Relaxed structures: FeSbO4

In FeSbO4, the spins of the Fe atoms were started parallel, alternating in sign from one plane of Fe to the next, or absent. Indices refer to the conventional cell of the ordered crystal (I41md). The atoms, the lattice and the sizes of the moments relaxed in each state.

FeSbO4 (I41md), spins ferromagnetic, relaxed in r2SCAN (VASP):
{"group": "I4_1md", "cell": {"a": 6.551, "c": 6.045}, "sites": [["Fe", "4a", 0, 0, 0.2335], ["O", "8b", 0, 0.3082, 0.7385], ["O", "8b", 0, 0.309, 0.2478], ["Sb", "4a", 0, 0, 0.7441]]}

FeSbO4 (I41md), spins ferromagnetic, relaxed in PBEsol (VASP):
{"group": "I4_1md", "cell": {"a": 6.56, "c": 6.042}, "sites": [["Fe", "4a", 0, 0, 0.2339], ["O", "8b", 0, 0.3095, 0.2535], ["O", "8b", 0, 0.3099, 0.7328], ["Sb", "4a", 0, 0, 0.7436]]}

FeSbO4 (started in I41md), spins alternating (001) planes, relaxed in r2SCAN (VASP):
{"group": "Imm2", "cell": {"a": 6.544, "b": 6.544, "c": 6.179}, "sites": [["Fe", "2a", 0, 0, 0.23], ["Fe", "2b", 0, 0.5, 0.4801], ["O", "4c", 0.1931, 0, 0.498], ["O", "4c", 0.1977, 0, 0.988], ["O", "4d", 0, 0.3023, 0.2381], ["O", "4d", 0, 0.3069, 0.748], ["Sb", "2a", 0, 0, 0.7479], ["Sb", "2b", 0, 0.5, 0.998]]}

FeSbO4 (I41md), spins alternating (001) planes, relaxed in PBEsol (VASP):
{"group": "I4_1md", "cell": {"a": 6.534, "c": 6.191}, "sites": [["Fe", "4a", 0, 0, 0.2293], ["O", "8b", 0, 0.3011, 0.2409], ["O", "8b", 0, 0.3074, 0.7455], ["Sb", "4a", 0, 0, 0.748]]}

FeSbO4 (I41md), no spin, relaxed in r2SCAN (VASP):
{"group": "I4_1md", "cell": {"a": 6.388, "c": 6.037}, "sites": [["Fe", "4a", 0, 0, 0.2363], ["O", "8b", 0, 0.3009, 0.2468], ["O", "8b", 0, 0.3092, 0.7373], ["Sb", "4a", 0, 0, 0.7456]]}

FeSbO4 (I41md), no spin, relaxed in PBEsol (VASP):
{"group": "I4_1md", "cell": {"a": 6.382, "c": 6.054}, "sites": [["Fe", "4a", 0, 0, 0.2374], ["O", "8b", 0, 0.3008, 0.2508], ["O", "8b", 0, 0.311, 0.7327], ["Sb", "4a", 0, 0, 0.7456]]}
